Relaxed structures: Al2TiO5

A uniaxial stress strained Al2TiO5 along [001]. Positive strain is tensile. The atoms and the rest of the lattice relaxed, so that the only stress is the imposed one.

Al2TiO5 (Cmcm), -1% uniaxial strain along [001], relaxed in r2SCAN (VASP):
{"group": "Cmcm", "cell": {"a": 3.61, "b": 9.358, "c": 9.568}, "sites": [["Al", "8f", 0, 0.1403, 0.5567], ["O", "4c", 0, 0.234, 0.75], ["O", "8f", 0, 0.0449, 0.117], ["O", "8f", 0, 0.3129, 0.0661], ["Ti", "4c", 0, 0.186, 0.25]]}

Al2TiO5 (Cmcm), -1% uniaxial strain along [001], relaxed in PBEsol (VASP):
{"group": "Cmcm", "cell": {"a": 3.62, "b": 9.376, "c": 9.548}, "sites": [["Al", "8f", 0, 0.1406, 0.5571], ["O", "4c", 0, 0.2346, 0.75], ["O", "8f", 0, 0.045, 0.1177], ["O", "8f", 0, 0.3127, 0.0664], ["Ti", "4c", 0, 0.1864, 0.25]]}

Al2TiO5 (Cmcm), +1% uniaxial strain along [001], relaxed in r2SCAN (VASP):
{"group": "Cmcm", "cell": {"a": 3.581, "b": 9.341, "c": 9.762}, "sites": [["Al", "8f", 0, 0.1405, 0.555], ["O", "4c", 0, 0.236, 0.75], ["O", "8f", 0, 0.0442, 0.1166], ["O", "8f", 0, 0.3121, 0.0666], ["Ti", "4c", 0, 0.1832, 0.25]]}

Al2TiO5 (Cmcm), +1% uniaxial strain along [001], relaxed in PBEsol (VASP):
{"group": "Cmcm", "cell": {"a": 3.591, "b": 9.359, "c": 9.74}, "sites": [["Al", "8f", 0, 0.1408, 0.5555], ["O", "4c", 0, 0.2362, 0.75], ["O", "8f", 0, 0.0443, 0.1173], ["O", "8f", 0, 0.3119, 0.0669], ["Ti", "4c", 0, 0.1836, 0.25]]}

Al2TiO5 (Cmcm), +2% uniaxial strain along [001], relaxed in r2SCAN (VASP):
{"group": "Cmcm", "cell": {"a": 3.566, "b": 9.336, "c": 9.858}, "sites": [["Al", "8f", 0, 0.1405, 0.5539], ["O", "4c", 0, 0.2373, 0.75], ["O", "8f", 0, 0.0437, 0.1164], ["O", "8f", 0, 0.3116, 0.0668], ["Ti", "4c", 0, 0.1816, 0.25]]}

Al2TiO5 (Cmcm), +2% uniaxial strain along [001], relaxed in PBEsol (VASP):
{"group": "Cmcm", "cell": {"a": 3.576, "b": 9.353, "c": 9.837}, "sites": [["Al", "8f", 0, 0.1409, 0.5545], ["O", "4c", 0, 0.2374, 0.75], ["O", "8f", 0, 0.044, 0.1171], ["O", "8f", 0, 0.3115, 0.0671], ["Ti", "4c", 0, 0.1821, 0.25]]}

Al2TiO5 (Cmcm), +2% uniaxial strain along [001], other dimensions held, relaxed in r2SCAN (VASP):
{"group": "Cmcm", "cell": {"a": 3.596, "b": 9.348, "c": 9.858}, "sites": [["Al", "8f", 0, 0.141, 0.5541], ["O", "4c", 0, 0.2381, 0.75], ["O", "8f", 0, 0.0436, 0.1164], ["O", "8f", 0, 0.3115, 0.0667], ["Ti", "4c", 0, 0.1816, 0.25]]}

Al2TiO5 (Cmcm), +2% uniaxial strain along [001], other dimensions held, relaxed in PBEsol (VASP):
{"group": "Cmcm", "cell": {"a": 3.605, "b": 9.367, "c": 9.837}, "sites": [["Al", "8f", 0, 0.1413, 0.5548], ["O", "4c", 0, 0.2382, 0.75], ["O", "8f", 0, 0.0439, 0.1171], ["O", "8f", 0, 0.3113, 0.067], ["Ti", "4c", 0, 0.1821, 0.25]]}
